Relaxed structures: CoAuInBi

Films of CoAuInBi with (010) faces were cut to different thicknesses. Each has the bulk's composition, and bare surfaces. Indices refer to the conventional cell of the ordered crystal (Pmn21). The in-plane lattice was held at the bulk's, and all atoms relaxed.

The (010) surface of CoAuInBi (Pmn21), 7.1 Å film, relaxed in PBEsol (GPAW):
8
Lattice="6.7098 0 0 0 3.3702 0 0 0 19.9547" pbc="T T F"
In 0.567 0 6.552
Au 5.649 0 8.737
Co 0.956 1.685 8.651
Bi 2.893 0 8.843
Bi 6.248 1.685 11.111
Au 2.294 1.685 11.218
Co 4.311 0 11.304
In 3.921 1.685 13.403

The (010) surface of CoAuInBi (Pmn21), 14.2 Å film, spin-polarized, relaxed in PBEsol (GPAW):
16
Lattice="6.7098 0 0 0 3.3702 0 0 0 27.0678" pbc="T T F"
In 0.866 0 6.534
Au 5.546 0 8.379
Co 0.916 1.685 8.63
Bi 2.839 0 9.184
Bi 6.071 1.685 10.8
Co 4.213 0 11.474
Au 2.114 1.685 11.722
In 4.275 1.685 13.511
In 0.92 0 13.556
Au 5.469 0 15.346
Co 0.858 1.685 15.593
Bi 2.716 0 16.268
Bi 6.194 1.685 17.884
Co 4.271 0 18.438
Au 2.191 1.685 18.689
In 4.221 1.685 20.534

The (010) surface of CoAuInBi (Pmn21), 21.3 Å film, spin-polarized, relaxed in PBEsol (GPAW):
24
Lattice="6.7098 0 0 0 3.3702 0 0 0 34.181" pbc="T T F"
In 0.852 0 6.578
Au 5.552 0 8.432
Co 0.915 1.685 8.693
Bi 2.846 0 9.188
Bi 6.049 1.685 10.852
Co 4.182 0 11.51
Au 2.084 1.685 11.713
In 4.216 1.685 13.544
In 1.001 0 13.613
Au 5.502 0 15.281
Co 0.939 1.685 15.649
Bi 2.765 0 16.395
Bi 6.12 1.685 17.786
Co 4.294 0 18.532
Au 2.147 1.685 18.9
In 0.861 0 20.637
In 4.356 1.685 20.568
Au 5.439 0 22.468
Co 0.827 1.685 22.671
Bi 2.694 0 23.329
Bi 6.201 1.685 24.993
Co 4.27 0 25.488
Au 2.197 1.685 25.749
In 4.207 1.685 27.603
